Relaxed structures: VPdS2

In VPdS2, every V atom was replaced by Ti, Nb or Ta. Each began in the structure of VPdS2, and the atoms and the lattice relaxed within its symmetry.

VPdS2 (R-3m), relaxed in SOGGA (VASP):
{"group": "R-3m", "cell": {"a": 3.028, "c": 22.521}, "sites": [["Pd", "3a", 0, 0, 0], ["S", "6c", 0, 0, 0.1004], ["V", "3b", 0, 0, 0.5]]}

VPdS2 (R-3m), relaxed in AM05 (VASP):
{"group": "R-3m", "cell": {"a": 3.051, "c": 22.523}, "sites": [["Pd", "3a", 0, 0, 0], ["S", "6c", 0, 0, 0.1007], ["V", "3b", 0, 0, 0.5]]}

VPdS2 (R-3m), relaxed in r2SCAN (our DFT code):
{"group": "R-3m", "cell": {"a": 3.135, "c": 22.531}, "sites": [["Pd", "3a", 0, 0, 0], ["S", "6c", 0, 0, 0.1016], ["V", "3b", 0, 0, 0.5]]}

VPdS2 (R-3m), relaxed in HSE06 (our DFT code):
{"group": "R-3m", "cell": {"a": 3.094, "c": 22.493}, "sites": [["Pd", "3a", 0, 0, 0], ["S", "6c", 0, 0, 0.1016], ["V", "3b", 0, 0, 0.5]]}

TiPdS2 (R-3m), relaxed in SOGGA (VASP):
{"group": "R-3m", "cell": {"a": 3.228, "c": 22.407}, "sites": [["Pd", "3a", 0, 0, 0], ["S", "6c", 0, 0, 0.1005], ["Ti", "3b", 0, 0, 0.5]]}

TiPdS2 (R-3m), relaxed in AM05 (VASP):
{"group": "R-3m", "cell": {"a": 3.273, "c": 22.342}, "sites": [["Pd", "3a", 0, 0, 0], ["S", "6c", 0, 0, 0.1011], ["Ti", "3b", 0, 0, 0.5]]}

TiPdS2 (R-3m), relaxed in r2SCAN (our DFT code):
{"group": "R-3m", "cell": {"a": 3.373, "c": 22.271}, "sites": [["Pd", "3a", 0, 0, 0], ["S", "6c", 0, 0, 0.1024], ["Ti", "3b", 0, 0, 0.5]]}

TiPdS2 (R-3m), relaxed in HSE06 (our DFT code):
{"group": "R-3m", "cell": {"a": 3.376, "c": 22.147}, "sites": [["Pd", "3a", 0, 0, 0], ["S", "6c", 0, 0, 0.1029], ["Ti", "3b", 0, 0, 0.5]]}

NbPdS2 (R-3m), relaxed in SOGGA (VASP):
{"group": "R-3m", "cell": {"a": 3.166, "c": 23.253}, "sites": [["Nb", "3b", 0, 0, 0.5], ["Pd", "3a", 0, 0, 0], ["S", "6c", 0, 0, 0.097]]}

NbPdS2 (R-3m), relaxed in AM05 (VASP):
{"group": "R-3m", "cell": {"a": 3.191, "c": 23.249}, "sites": [["Nb", "3b", 0, 0, 0.5], ["Pd", "3a", 0, 0, 0], ["S", "6c", 0, 0, 0.0973]]}

NbPdS2 (R-3m), relaxed in r2SCAN (our DFT code):
{"group": "R-3m", "cell": {"a": 3.273, "c": 23.271}, "sites": [["Nb", "3b", 0, 0, 0.5], ["Pd", "3a", 0, 0, 0], ["S", "6c", 0, 0, 0.0983]]}

NbPdS2 (R-3m), relaxed in HSE06 (our DFT code):
{"group": "R-3m", "cell": {"a": 3.246, "c": 23.236}, "sites": [["Nb", "3b", 0, 0, 0.5], ["Pd", "3a", 0, 0, 0], ["S", "6c", 0, 0, 0.0983]]}

TaPdS2 (R-3m), relaxed in SOGGA (VASP):
{"group": "R-3m", "cell": {"a": 3.171, "c": 23.252}, "sites": [["Pd", "3a", 0, 0, 0], ["S", "6c", 0, 0, 0.0972], ["Ta", "3b", 0, 0, 0.5]]}

TaPdS2 (R-3m), relaxed in AM05 (VASP):
{"group": "R-3m", "cell": {"a": 3.194, "c": 23.247}, "sites": [["Pd", "3a", 0, 0, 0], ["S", "6c", 0, 0, 0.0975], ["Ta", "3b", 0, 0, 0.5]]}

TaPdS2 (R-3m), relaxed in r2SCAN (our DFT code):
{"group": "R-3m", "cell": {"a": 3.266, "c": 23.245}, "sites": [["Pd", "3a", 0, 0, 0], ["S", "6c", 0, 0, 0.0987], ["Ta", "3b", 0, 0, 0.5]]}

TaPdS2 (R-3m), relaxed in HSE06 (our DFT code):
{"group": "R-3m", "cell": {"a": 3.252, "c": 23.23}, "sites": [["Pd", "3a", 0, 0, 0], ["S", "6c", 0, 0, 0.0986], ["Ta", "3b", 0, 0, 0.5]]}

TaPdS2 (R-3m), held on the lattice of VPdS2, relaxed in PBEsol (our DFT code):
{"group": "R-3m", "cell": {"a": 3.054, "c": 22.532}, "sites": [["Pd", "3a", 0, 0, 0], ["S", "6c", 0, 0, 0.096], ["Ta", "3b", 0, 0, 0.5]]}

TaPdS2 (R-3m), held on the lattice of VPdS2, relaxed in SOGGA (VASP):
{"group": "R-3m", "cell": {"a": 3.028, "c": 22.519}, "sites": [["Pd", "3a", 0, 0, 0], ["S", "6c", 0, 0, 0.0956], ["Ta", "3b", 0, 0, 0.5]]}

TaPdS2 (R-3m), held on the lattice of VPdS2, relaxed in AM05 (VASP):
{"group": "R-3m", "cell": {"a": 3.051, "c": 22.523}, "sites": [["Pd", "3a", 0, 0, 0], ["S", "6c", 0, 0, 0.096], ["Ta", "3b", 0, 0, 0.5]]}

TaPdS2 (R-3m), held on the lattice of VPdS2, relaxed in r2SCAN (our DFT code):
{"group": "R-3m", "cell": {"a": 3.134, "c": 22.532}, "sites": [["Pd", "3a", 0, 0, 0], ["S", "6c", 0, 0, 0.0971], ["Ta", "3b", 0, 0, 0.5]]}

TaPdS2 (R-3m), held on the lattice of VPdS2, relaxed in HSE06 (our DFT code):
{"group": "R-3m", "cell": {"a": 3.094, "c": 22.493}, "sites": [["Pd", "3a", 0, 0, 0], ["S", "6c", 0, 0, 0.0967], ["Ta", "3b", 0, 0, 0.5]]}
